Computed properties of LaNdB8C4 (I4/mmm)

This crystal was built from LaB4C2 (P4/mmm; itself made from LaB6 by substitution) by replacing 50% of the La by Nd in an ordered pattern.

Structure relaxed by LDA in the program VASP. Relaxed separately: the machine-learned potential SevenNet-0.

Computing times, on virtual CPUs of a shared server
Method | k-points | One run
LDA (VASP) | 8×8×8 | 3.2 min on 6 CPUs
SevenNet-0 | n/a | under 1 s on 1 CPU
One run is the wall time to compute the 14-atom cell from scratch, at fixed geometry with those k-points, plus any analysis of its bands, orbitals and charges, which differs between methods.

The density of states is a broadened average over interpolated bands, and can be 20% or more from the value at the Fermi level itself. The formation energy's elemental references include diamond-cubic C. LDA: Without U the 4f levels lie too near the Fermi level. Bulk LaNdB8C4 was computed with parallel spins. At its relaxed geometry under LDA, one antiparallel start ends about 30 meV per magnetic atom lower, so the moment, gap and stability given are not the ground state's.

data_LaNdB8C4
_symmetry_space_group_name_H-M 'I4/mmm'
_symmetry_Int_Tables_number 139
_cell_length_a 5.844
_cell_length_b 5.844
_cell_length_c 7.37
_cell_angle_alpha 90
_cell_angle_beta 90
_cell_angle_gamma 90
loop_
_atom_site_label
_atom_site_fract_x
_atom_site_fract_y
_atom_site_fract_z
B1 0.1525 0.3475 0.25
C1 0 0.5 0.0986
Nd1 0 0 0
La1 0 0 0.5

At 0 K, SevenNet-0 finds it unstable, with imaginary vibration at the zone centre (down to 126i cm⁻¹).

Property | Method and value
Formation energy (eV/atom) | LDA gives −0.010, SevenNet-0 gives −0.173
Spin moment per atom (μB) | LDA gives 0.23
Volume per atom (Å³) | LDA gives 8.99, SevenNet-0 gives 9.68
Bulk modulus (GPa) | SevenNet-0 gives 203
Density of states within 0.4 eV of E_F (states/eV per atom) | LDA gives 0.71

It has no band gap in LDA, and the states at the Fermi level are mainly Nd f.